Relaxed structures from a DFT study of Mg on Cd's site in CdSe (P63mc)

They can include metastable forms and reference structures, such as a clean host or a free molecule. Learned potentials proposed many of the starting structures, and made any amorphous part.

A periodic cell (Cd23MgSe24), relaxed in r2SCAN+rVV10:
48
Lattice="8.6326 0 -7.0431 -4.3163 7.476 -7.0431 4.3163 7.476 7.0431" pbc="T T T"
Cd 4.32 4.984 -10.56
Cd 6.467 8.723 -10.569
Se 4.313 4.98 -7.914
Se 2.153 8.727 -7.927
Se 6.471 8.715 -7.921
Mg 8.63 2.495 -7.039
Cd -2.164 6.238 -7.042
Cd 2.153 6.232 -7.043
Cd 6.478 6.22 -7.043
Cd 4.313 9.966 -7.039
Cd 8.631 9.963 -7.04
Se 4.313 2.488 -4.391
Se 8.641 2.495 -4.448
Se -2.152 6.225 -4.393
Se 2.152 6.23 -4.395
Se 6.478 6.226 -4.394
Se 0 9.966 -4.4
Se 4.318 9.967 -4.393
Se 8.639 9.964 -4.392
Se 6.479 13.709 -4.398
Cd 2.156 1.245 -3.501
Cd 6.49 1.258 -3.533
Cd 0.002 4.981 -3.503
Cd 4.314 4.987 -3.522
Cd 8.639 4.974 -3.519
Cd 2.157 8.724 -3.518
Cd 6.478 8.721 -3.521
Cd 10.799 8.726 -3.503
Cd 4.319 12.463 -3.522
Se 2.111 1.267 -0.852
Se -0.003 4.935 -0.855
Se 4.312 4.983 -0.875
Se 8.637 4.985 -0.875
Se 2.156 8.711 -0.872
Se 6.479 8.722 -0.873
Se 10.836 8.747 -0.853
Se 0 12.456 -0.876
Se 4.311 12.462 -0.875
Cd 4.302 2.485 -0.005
Cd 2.144 6.219 0.005
Cd 6.471 6.227 0.001
Cd 10.795 6.239 -0.003
Cd 4.314 9.967 -0.001
Cd 8.644 9.958 0.003
Se 6.475 6.233 2.65
Se 4.321 9.969 2.644
Se 2.159 6.235 2.653
Cd 4.317 4.983 3.52

A periodic cell (Cd23MgSe24, charge +2), relaxed in r2SCAN+rVV10:
48
Lattice="8.6326 0 -7.0431 -4.3163 7.476 -7.0431 4.3163 7.476 7.0431" pbc="T T T"
Cd 6.436 8.706 -10.537
Se 2.225 8.73 -7.982
Se 4.319 5.01 -7.912
Se 6.462 8.72 -7.907
Cd 4.364 10.032 -7.053
Cd 2.155 6.279 -7.018
Cd 6.449 6.269 -6.991
Cd 6.619 13.533 -7.003
Cd 8.657 9.76 -6.903
Cd 0.466 10.22 -6.874
Cd 3.795 2.774 -6.767
Mg 8.64 2.907 -6.765
Se 2.176 6.248 -4.397
Se 6.477 6.23 -4.369
Se -2.181 6.25 -4.395
Se -0.018 9.91 -4.382
Se 4.32 10.005 -4.409
Se 6.518 13.713 -4.396
Se 8.643 2.591 -4.31
Se 8.712 9.912 -4.27
Se 4.255 2.449 -4.246
Cd 6.516 1.243 -3.587
Cd 6.467 8.736 -3.576
Cd 4.34 12.494 -3.553
Cd 4.319 5.006 -3.534
Cd 0.003 5.052 -3.536
Cd 2.192 8.727 -3.521
Cd 0.003 12.406 -3.506
Cd 8.65 12.432 -3.521
Cd 8.636 5.082 -3.414
Se 1.232 1 -0.997
Se 11.748 8.476 -1.023
Se 4.297 5.021 -0.894
Se -0.02 5.081 -0.892
Se 2.175 8.68 -0.892
Se 6.436 8.719 -0.922
Se -0.001 12.174 -0.885
Se 4.293 12.599 -0.915
Se 8.648 5.091 -0.798
Cd 4.268 10.064 -0.178
Cd 2.157 6.239 0.05
Cd 6.444 6.272 0.039
Cd 2.029 13.509 0.042
Se 4.342 10.113 2.471
Se 2.183 6.202 2.674
Se 6.451 6.201 2.66
Cd 2.336 8.721 3.371
Cd 6.309 8.696 3.416

A periodic cell (Cd47MgSe48), relaxed in r2SCAN+rVV10:
96
Lattice="0 0 14.0861 12.9489 7.476 0 0 14.9521 0" pbc="T T T"
Mg 0 2.493 0.006
Cd 2.14 6.213 0.002
Cd 6.472 6.227 0.003
Cd 10.797 6.249 -0.001
Cd 4.316 9.966 0.003
Cd 8.653 9.959 0.001
Cd 2.151 13.725 0.001
Cd 6.473 13.704 0.004
Cd 10.803 13.689 0.001
Cd 8.631 17.444 0.003
Cd 12.947 17.441 0.004
Se 0.004 2.494 2.573
Se 10.793 6.236 2.647
Se 8.637 9.967 2.649
Se 2.159 13.707 2.649
Se 10.796 13.702 2.649
Se 4.314 17.442 2.647
Se 2.159 6.229 2.65
Se 6.476 6.229 2.651
Se 0 9.969 2.651
Se 4.319 9.967 2.651
Se 6.477 13.706 2.651
Se 8.634 17.445 2.65
Cd 2.144 1.252 3.513
Cd 0.004 4.967 3.517
Cd 4.318 4.981 3.525
Cd 8.637 4.987 3.525
Cd 2.159 8.721 3.527
Cd 6.478 8.722 3.526
Cd 10.81 8.735 3.511
Cd 4.316 12.461 3.526
Cd 8.636 12.46 3.526
Cd 6.473 16.2 3.525
Cd 10.791 16.194 3.526
Cd 12.947 19.938 3.526
Se 2.156 1.247 6.16
Se 0.001 4.98 6.163
Se 4.316 4.982 6.173
Se 8.636 4.986 6.172
Se 2.159 8.72 6.174
Se 6.478 8.723 6.174
Se 10.796 8.725 6.159
Se 0 12.461 6.173
Se 4.315 12.461 6.173
Se 8.635 12.459 6.173
Se 6.473 16.199 6.173
Se 10.791 16.195 6.173
Cd 0.002 2.49 7.046
Cd 6.476 6.229 7.048
Cd 10.793 6.237 7.049
Cd 0.001 9.968 7.048
Cd 4.318 9.968 7.049
Cd 8.64 9.966 7.049
Cd 2.158 13.711 7.049
Cd 6.476 13.706 7.048
Cd 8.633 17.445 7.048
Cd 4.313 2.49 7.05
Cd 2.157 6.227 7.05
Cd 10.795 13.703 7.051
Se 0.003 2.493 9.691
Se 2.153 6.227 9.698
Se 6.474 6.229 9.694
Se 10.792 6.24 9.697
Se 0.001 9.969 9.695
Se 4.318 9.967 9.696
Se 8.642 9.963 9.697
Se 2.16 13.714 9.698
Se 6.477 13.705 9.695
Se 10.798 13.701 9.699
Se 4.311 17.439 9.698
Se 8.634 17.445 9.695
Cd 2.153 1.249 10.593
Cd 0.002 4.977 10.592
Cd 4.315 4.982 10.57
Cd 8.636 4.986 10.57
Cd 2.158 8.72 10.572
Cd 6.479 8.722 10.57
Cd 10.801 8.728 10.592
Cd 0 12.463 10.568
Cd 4.316 12.461 10.571
Cd 8.635 12.457 10.569
Cd 6.474 16.198 10.57
Cd 10.791 16.196 10.57
Se 2.093 1.281 13.242
Se 4.312 4.981 13.216
Se 8.64 4.99 13.217
Se 2.155 8.711 13.219
Se 6.484 8.723 13.218
Se 10.856 8.758 13.242
Se 12.947 12.385 13.242
Se -0.001 12.459 13.214
Se 4.306 12.465 13.218
Se 8.632 12.456 13.216
Se 6.465 16.199 13.217
Se 10.79 16.185 13.218
Cd 4.295 2.484 14.084

A periodic cell (Cd23MgSe24), relaxed in HSE06:
48
Lattice="8.6326 0 -7.0431 -4.3163 7.476 -7.0431 4.3163 7.476 7.0431" pbc="T T T"
Cd 4.322 4.986 -10.562
Cd 6.467 8.728 -10.573
Se 4.311 4.977 -7.914
Se 2.148 8.723 -7.926
Se 6.468 8.711 -7.923
Mg 8.627 2.49 -7.041
Cd -2.168 6.241 -7.041
Cd 2.152 6.229 -7.043
Cd 6.48 6.214 -7.046
Cd 4.311 9.963 -7.042
Cd 8.627 9.96 -7.04
Se 8.64 2.496 -4.465
Se 4.317 2.491 -4.389
Se -2.149 6.23 -4.391
Se 2.156 6.232 -4.393
Se 6.481 6.229 -4.397
Se 0.001 9.969 -4.4
Se 4.322 9.971 -4.394
Se 8.643 9.967 -4.391
Se 6.482 13.713 -4.399
Cd 2.159 1.249 -3.497
Cd 6.494 1.26 -3.534
Cd 0.005 4.981 -3.499
Cd 4.319 4.987 -3.523
Cd 8.639 4.971 -3.526
Cd 2.16 8.725 -3.519
Cd 6.482 8.721 -3.521
Cd 10.803 8.728 -3.498
Cd 4.324 12.467 -3.522
Se 4.308 4.98 -0.874
Se 8.634 4.984 -0.877
Se 2.152 8.708 -0.871
Se 6.479 8.72 -0.872
Se -0.004 12.454 -0.873
Se 4.305 12.462 -0.874
Se 2.094 1.273 -0.847
Se -0.005 4.915 -0.848
Se 10.844 8.753 -0.847
Cd 4.295 2.481 -0.007
Cd 2.139 6.212 0.004
Cd 6.469 6.225 0.001
Cd 10.793 6.242 -0.005
Cd 4.313 9.964 0
Cd 8.645 9.957 0.003
Se 4.323 9.971 2.648
Se 2.16 6.238 2.654
Se 6.479 6.238 2.65
Cd 4.321 4.985 3.521

A periodic cell (Cd23MgSe24, charge +2), relaxed in HSE06:
48
Lattice="8.6326 0 -7.0431 -4.3163 7.476 -7.0431 4.3163 7.476 7.0431" pbc="T T T"
Cd 6.442 8.706 -10.539
Se 2.226 8.733 -7.976
Se 4.311 5.005 -7.905
Se 6.461 8.719 -7.906
Cd 2.149 6.278 -7.022
Cd 6.445 6.267 -6.992
Cd 4.364 10.032 -7.047
Cd 6.615 13.526 -7
Cd 8.656 9.777 -6.916
Cd 0.466 10.22 -6.876
Cd 3.795 2.768 -6.77
Mg 8.638 2.903 -6.767
Se -2.18 6.245 -4.394
Se 2.179 6.248 -4.4
Se 6.474 6.234 -4.368
Se -0.01 9.913 -4.386
Se 4.321 10.007 -4.402
Se 6.521 13.71 -4.395
Se 4.251 2.454 -4.256
Se 8.642 2.594 -4.302
Se 8.712 9.909 -4.283
Cd 6.512 1.242 -3.584
Cd 6.468 8.739 -3.569
Cd 4.337 12.5 -3.555
Cd 4.318 5.007 -3.529
Cd 0.006 5.052 -3.539
Cd 2.193 8.725 -3.52
Cd 0.004 12.403 -3.508
Cd 8.652 12.426 -3.518
Cd 8.638 5.091 -3.414
Se 1.21 0.985 -1.012
Se 11.762 8.461 -1.034
Se 4.303 5.02 -0.887
Se -0.016 5.087 -0.891
Se 2.173 8.684 -0.89
Se 6.431 8.722 -0.912
Se 0.001 12.2 -0.888
Se 4.29 12.587 -0.916
Se 8.646 5.087 -0.799
Cd 4.266 10.06 -0.166
Cd 6.444 6.275 0.043
Cd 2.034 13.505 0.044
Cd 2.163 6.242 0.052
Se 4.345 10.107 2.482
Se 2.189 6.207 2.677
Se 6.445 6.205 2.662
Cd 2.337 8.722 3.363
Cd 6.313 8.696 3.407

A periodic cell (Cd23MgSe24, charge +2), relaxed in DD-RSH-CAM:
48
Lattice="8.6326 0 -7.0431 -4.3163 7.476 -7.0431 4.3163 7.476 7.0431" pbc="T T T"
Cd 6.439 8.708 -10.541
Se 2.227 8.735 -7.978
Se 4.312 5.003 -7.905
Se 6.462 8.718 -7.907
Cd 2.151 6.281 -7.023
Cd 6.446 6.265 -6.993
Cd 4.365 10.033 -7.048
Cd 6.616 13.531 -7.001
Cd 8.655 9.776 -6.915
Cd 0.454 10.212 -6.882
Cd 3.807 2.762 -6.772
Mg 8.638 2.905 -6.765
Se -2.18 6.246 -4.394
Se 2.178 6.246 -4.401
Se 6.475 6.232 -4.369
Se -0.013 9.911 -4.389
Se 4.32 10.008 -4.403
Se 6.522 13.711 -4.396
Se 4.253 2.452 -4.253
Se 8.642 2.595 -4.312
Se 8.713 9.908 -4.28
Cd 6.513 1.243 -3.585
Cd 6.467 8.738 -3.569
Cd 4.337 12.501 -3.556
Cd 4.318 5.006 -3.528
Cd 0.006 5.051 -3.537
Cd 2.191 8.724 -3.52
Cd 0.003 12.401 -3.508
Cd 8.653 12.426 -3.518
Cd 8.638 5.089 -3.415
Se 1.203 0.992 -1.006
Se 11.769 8.469 -1.029
Se 4.301 5.018 -0.887
Se -0.016 5.077 -0.887
Se 2.172 8.682 -0.889
Se 6.433 8.724 -0.913
Se 0.001 12.199 -0.887
Se 4.291 12.592 -0.917
Se 8.645 5.089 -0.798
Cd 4.266 10.062 -0.169
Cd 6.442 6.277 0.041
Cd 2.034 13.509 0.044
Cd 2.162 6.24 0.051
Se 4.347 10.108 2.48
Se 2.189 6.207 2.678
Se 6.444 6.206 2.663
Cd 2.339 8.723 3.366
Cd 6.313 8.697 3.411

A periodic cell (Cd23MgSe24), relaxed in DD-RSH-CAM:
48
Lattice="8.6326 0 -7.0431 -4.3163 7.476 -7.0431 4.3163 7.476 7.0431" pbc="T T T"
Cd 4.322 4.986 -10.562
Cd 6.464 8.729 -10.576
Se 4.312 4.977 -7.914
Se 2.147 8.724 -7.927
Se 6.468 8.71 -7.924
Cd 4.332 2.48 -7.04
Mg 8.628 2.49 -7.041
Cd -2.169 6.245 -7.041
Cd 2.152 6.229 -7.044
Cd 6.482 6.212 -7.047
Cd 4.311 9.964 -7.042
Cd 8.627 9.96 -7.04
Se 8.64 2.496 -4.477
Se 4.316 2.49 -4.389
Se -2.148 6.23 -4.39
Se 2.155 6.231 -4.393
Se 6.481 6.228 -4.398
Se 0 9.969 -4.401
Se 4.322 9.971 -4.394
Se 8.644 9.966 -4.39
Se 6.482 13.714 -4.399
Cd 2.158 1.25 -3.494
Cd 6.496 1.261 -3.536
Cd 0.005 4.979 -3.496
Cd 4.319 4.987 -3.523
Cd 8.639 4.969 -3.528
Cd 2.16 8.725 -3.519
Cd 6.483 8.721 -3.52
Cd 10.804 8.728 -3.496
Cd 4.324 12.467 -3.522
Se 4.308 4.98 -0.873
Se 8.636 4.984 -0.878
Se 2.152 8.706 -0.87
Se 6.48 8.721 -0.872
Se -0.004 12.455 -0.873
Se 4.303 12.463 -0.873
Se 2.085 1.279 -0.843
Se -0.005 4.904 -0.844
Se 10.853 8.758 -0.843
Cd 4.292 2.481 -0.008
Cd 2.138 6.209 0.004
Cd 6.469 6.225 0
Cd 10.794 6.246 -0.005
Cd 4.313 9.964 0
Se 4.323 9.971 2.648
Se 2.16 6.238 2.655
Se 6.478 6.239 2.651
Cd 4.32 4.985 3.52
